LiSb2 (Pa-3)

LiSb2 was derived from AuSb2 (Pa-3) by replacing Au by Li.

How was it computed?
PBE: plane-wave DFT (VASP), gave the structure
PET-OMAD-S: machine-learned potential, relaxed for itself
revTPSS: meta-GGA DFT (VASP), relaxed for itself

Computing times, on virtual CPUs of a shared server
Method | k-points | One run
PBE (VASP) | 5×5×5 | 2.5 min on 1 CPU
revTPSS (VASP) | 5×5×5 | 2.5 min on 1 CPU
PET-OMAD-S | n/a | under 1 s on 1 CPU
One run is the wall time to compute the 12-atom cell from scratch, at fixed geometry with those k-points, plus any analysis of its bands, orbitals and charges, which differs between methods.

A machine-learned potential finds that this structure, once disturbed, distorts and gains at least 211 meV per atom. The density of states is a broadened average over interpolated bands, and can be 20% or more from the value at the Fermi level itself.

Where are the atoms?
data_LiSb2
_symmetry_space_group_name_H-M 'Pa-3'
_symmetry_Int_Tables_number 205
_cell_length_a 6.627
_cell_length_b 6.627
_cell_length_c 6.627
_cell_angle_alpha 90
_cell_angle_beta 90
_cell_angle_gamma 90
loop_
_atom_site_label
_atom_site_fract_x
_atom_site_fract_y
_atom_site_fract_z
Sb1 0.3707 0.3707 0.3707
Li1 0 0 0

What is known of its stability?
At 0 K, PBE finds it unstable, with imaginary vibration at the zone centre (down to 69i cm⁻¹). In PBE it is unstable against its elements.

What does the calculation predict?
Property | PBE | PET-OMAD-S | revTPSS
Formation energy (eV/atom) | 0.083 | 0.047 | 0.051
Volume per atom (Å³) | 24.26 | 22.91 | 23.25
Density of states within 0.4 eV of E_F (states/eV per atom) | 0.66 | n/a | 0.62
Highest phonon at Γ (cm⁻¹) | 392 | 425 | n/a

It has no band gap in PBE, and the states at the Fermi level are mainly Sb p.